Crystal record: Zr3Ir2PdGaAl2 (Amm2)

Zr3Ir2PdGaAl2 was modelled from Ti3Ir2PdGaAl2 (Amm2) by replacing Ti by Zr.

Method
Structure relaxed by r2SCAN in the program VASP. Relaxed separately: PBEsol (GPAW), the machine-learned potential PET-MAD-S 1.6 and LDA (VASP).

Computing times, on virtual CPUs of a shared Intel Xeon server
Method | k-points | One run
r2SCAN (VASP) | 10×5×5 | not given
PBEsol (GPAW) | 10×5×5 | 1.7 min on 4 CPUs
LDA (VASP) | 10×5×5 | not given
MS-PBEl (VASP) | 10×5×5 | not given
PET-MAD-S 1.6 | n/a | under 1 s on 1 CPU
One run is the wall time to compute the 9-atom cell from scratch, at fixed geometry with those k-points, plus any analysis of its bands, orbitals and charges, which differs between methods.

Optical values are for the mean permittivity over polarisations, from direct transitions, broadened by 0.1 eV or more, and lack excitons, local fields and phonons. They have a k-mesh of their own (14×8×8), which can leave them a few per cent off. Free electrons have Gaussian fillings of 0.2 eV here, and an assumed damping of 0.1 eV. In tests on known metals, the reflectance of orange or red light was typically 5 points off, but up to 30 in coloured ones such as copper and gold. In tests on known crystals, the index and extinction at 193 nm were typically 0.1 off, and at times 0.6. The density of states is a broadened average over interpolated bands, and can be 20% or more from the value at the Fermi level itself.

Structure
{"space_group": "Amm2 (No. 38)", "abc_angstrom": [3.439, 12.477, 7.276], "angles": [90, 90, 90], "sites": [["Al", "4e", 0.5, 0.3694, 0.2373], ["Zr", "2a", 0, 0, 0.0119], ["Zr", "4d", 0, 0.2015, 0.4015], ["Ga", "2b", 0.5, 0, 0.3368], ["Pd", "2a", 0, 0, 0.605], ["Ir", "4e", 0.5, 0.1688, 0.1004]]}

Stability
At 0 K, PET-MAD-S 1.6 finds it unstable, with imaginary vibration in a supercell of 36 atoms (down to 27i cm⁻¹).

Properties
Property | r2SCAN | PBEsol | PET-MAD-S 1.6 | LDA
Formation energy (eV/atom) | −0.970 | −0.888 | −0.950 | n/a
Volume per atom (Å³) | 17.34 | 17.00 | 17.29 | 16.72
Reflectance at 589 nm (%) | 54.0 | 55.8 | n/a | n/a
Refractive index at 589 nm | 3.92 | 3.80 | n/a | n/a
Extinction coefficient at 193 nm | 2.33 | 2.20 | n/a | n/a
Bulk modulus (GPa) | n/a | n/a | 149 | n/a
Density of states at E_F (states/eV per atom) | 0.41 | 0.45 | n/a | 0.44

It has no band gap in r2SCAN, and the states at the Fermi level are mainly Zr d and Ir d.